Relaxed structures: AgSO4

In AgSO4, every Ag atom was replaced by Cu or Au. Each began in the structure of AgSO4, and the atoms and the lattice relaxed within its symmetry.

AgSO4 (I-4), relaxed in r2SCAN (VASP):
{"group": "I-4", "cell": {"a": 5.894, "c": 4.631}, "sites": [["Ag", "2a", 0, 0, 0], ["O", "8g", 0.1324, 0.6594, 0.0697], ["S", "2c", 0, 0.5, 0.25]]}

AgSO4 (I-4), relaxed in PBEsol (VASP):
{"group": "I-4", "cell": {"a": 5.873, "c": 4.79}, "sites": [["Ag", "2a", 0, 0, 0], ["O", "8g", 0.1322, 0.663, 0.0752], ["S", "2c", 0, 0.5, 0.25]]}

AgSO4 (I-4), relaxed in rMS-RPBEl (VASP) (doubtful: it relaxed to a cell whose proportions differ from the given one's by over 8%):
{"group": "I-4", "cell": {"a": 5.975, "c": 5.317}, "sites": [["Ag", "2a", 0, 0, 0], ["O", "8g", 0.1278, 0.338, 0.9077], ["S", "2d", 0, 0.5, 0.75]]}

AgSO4 (I-4), relaxed in AM05 (SIESTA):
{"group": "I-4", "cell": {"a": 5.868, "c": 4.86}, "sites": [["Ag", "2a", 0, 0, 0], ["O", "8g", 0.1417, 0.3407, 0.9239], ["S", "2d", 0, 0.5, 0.75]]}

CuSO4 (I-4), spin-polarized, relaxed in r2SCAN (VASP):
{"group": "I-4", "cell": {"a": 5.551, "c": 4.912}, "sites": [["Cu", "2a", 0, 0, 0], ["O", "8g", 0.1237, 0.3189, 0.9205], ["S", "2d", 0, 0.5, 0.75]]}

CuSO4 (I-4), spin-polarized, relaxed in PBEsol (VASP):
{"group": "I-4", "cell": {"a": 5.52, "c": 5.104}, "sites": [["Cu", "2a", 0, 0, 0], ["O", "8g", 0.1269, 0.3166, 0.914], ["S", "2d", 0, 0.5, 0.75]]}

CuSO4 (I-4), spin-polarized, relaxed in rMS-RPBEl (VASP) (doubtful: it relaxed to a cell whose proportions differ from the given one's by over 8%):
{"group": "I-4", "cell": {"a": 5.581, "c": 5.501}, "sites": [["Cu", "2a", 0, 0, 0], ["O", "8g", 0.1218, 0.3164, 0.9028], ["S", "2d", 0, 0.5, 0.75]]}

CuSO4 (I-4), spin-polarized, relaxed in AM05 (SIESTA):
{"group": "I-4", "cell": {"a": 5.481, "c": 5.198}, "sites": [["Cu", "2a", 0, 0, 0], ["O", "8g", 0.1386, 0.3185, 0.9121], ["S", "2d", 0, 0.5, 0.75]]}

AuSO4 (I-4), relaxed in PBEsol (VASP):
{"group": "I-4", "cell": {"a": 5.985, "c": 4.52}, "sites": [["Au", "2a", 0, 0, 0], ["O", "8g", 0.1219, 0.6652, 0.0622], ["S", "2c", 0, 0.5, 0.25]]}

AuSO4 (I-4), relaxed in rMS-RPBEl (VASP) (doubtful: it relaxed to a cell whose proportions differ from the given one's by over 8%):
{"group": "I-4", "cell": {"a": 6.035, "c": 4.98}, "sites": [["Au", "2a", 0, 0, 0], ["O", "8g", 0.1213, 0.3362, 0.9208], ["S", "2d", 0, 0.5, 0.75]]}

AuSO4 (I-4), relaxed in AM05 (SIESTA):
{"group": "I-4", "cell": {"a": 5.938, "c": 4.65}, "sites": [["Au", "2a", 0, 0, 0], ["O", "8g", 0.1346, 0.6616, 0.066], ["S", "2c", 0, 0.5, 0.25]]}

CuSO4 (I-4), held on the lattice of AgSO4, spin-polarized, relaxed in r2SCAN (VASP):
{"group": "I-4", "cell": {"a": 5.894, "c": 4.63}, "sites": [["Cu", "2a", 0, 0, 0], ["O", "8g", 0.0911, 0.6853, 0.0679], ["S", "2c", 0, 0.5, 0.25]]}

CuSO4 (I-4), held on the lattice of AgSO4, spin-polarized, relaxed in PBEsol (VASP):
{"group": "I-4", "cell": {"a": 5.873, "c": 4.791}, "sites": [["Cu", "2a", 0, 0, 0], ["O", "8g", 0.0939, 0.6868, 0.0736], ["S", "2c", 0, 0.5, 0.25]]}

CuSO4 (I-4), held on the lattice of AgSO4, spin-polarized, relaxed in rMS-RPBEl (VASP) (doubtful: it relaxed to a cell whose proportions differ from the given one's by over 8%):
{"group": "I-4", "cell": {"a": 5.975, "c": 5.316}, "sites": [["Cu", "2a", 0, 0, 0], ["O", "8g", 0.0852, 0.313, 0.9095], ["S", "2d", 0, 0.5, 0.75]]}

CuSO4 (I-4), held on the lattice of AgSO4, spin-polarized, relaxed in AM05 (SIESTA):
{"group": "I-4", "cell": {"a": 5.868, "c": 4.86}, "sites": [["Cu", "2a", 0, 0, 0], ["O", "8g", 0.1043, 0.3145, 0.9252], ["S", "2d", 0, 0.5, 0.75]]}
